Trigonal Pt5Se6Te4 from first principles

The starting structure is that of PtSe2 (P-3m1), with 2/5 of the Se replaced by Te in one ordered arrangement.

Method
r2SCAN+D3(BJ): meta-GGA DFT, gave the structure
HSE06+D3(BJ): hybrid DFT, relaxed for itself
rVV10: plane-wave DFT, relaxed for itself

Computing times, on virtual CPUs of a shared AMD EPYC server
Method | k-points | One run
r2SCAN+D3(BJ) | 9×9×1 | 89 s on 1 CPU
rVV10 | 9×9×1 | 66 s on 1 CPU
r2SCAN+SOC | 9×9×1 | 69 s on 4 CPUs
HSEsol | 9×9×1 | 78 s on 8 CPUs
HSE06+D3(BJ) | 9×9×1 | 65 s on 8 CPUs
One run is the wall time to compute the 15-atom cell from scratch, at fixed geometry with those k-points, plus any analysis of its bands, orbitals and charges, which differs between methods.

HSE06+D3(BJ): In tests on layered crystals, this functional made a layer's own lattice about 1% too small, and put the layers about 3% too close. HSE06+D3(BJ) tends to make a metal's bands too wide and its moments too large, so a GGA is often nearer to measurement. The density of states is a broadened average over interpolated bands, and can be 20% or more from the value at the Fermi level itself. The k-mesh alone can make changes of about 3% in the density of states, so its trend here is hardly resolved.

Properties
Property | r2SCAN+D3(BJ) | HSE06+D3(BJ) | rVV10
Formation energy (eV/atom) | −0.416 | −0.467 | −0.337
Volume per atom (Å³) | 22.06 | 20.53 | 23.47
Bulk modulus (GPa) | n/a | 88 | 59
Density of states within 0.4 eV of E_F (states/eV per atom) | 0.31 | 0.24 | 0.37

It has no band gap in r2SCAN+D3(BJ), and the states at the Fermi level are mainly Se p and Pt d. It has none in HSEsol or HSE06+D3(BJ) either.

Stability
At 0 K, r2SCAN+D3(BJ) finds no imaginary vibration at the zone centre.

Structure
Trigonal, P3m1 (No. 156), with a = 3.876 Å, c = 25.429 Å
Se 1c (2/3, 1/3, 0.1481), 1c (2/3, 1/3, 0.3497), 1c (2/3, 1/3, 0.5527), 1b (1/3, 2/3, 0.6495), 1c (2/3, 1/3, 0.9449), 1b (1/3, 2/3, 0.8526)
Te 1b (1/3, 2/3, 0.0493), 1b (1/3, 2/3, 0.2531), 1b (1/3, 2/3, 0.4551), 1c (2/3, 1/3, 0.7481)
Pt 1a (0, 0, 0.9949), 1a (0, 0, 0.1981), 1a (0, 0, 0.3998), 1a (0, 0, 0.6012), 1a (0, 0, 0.8027)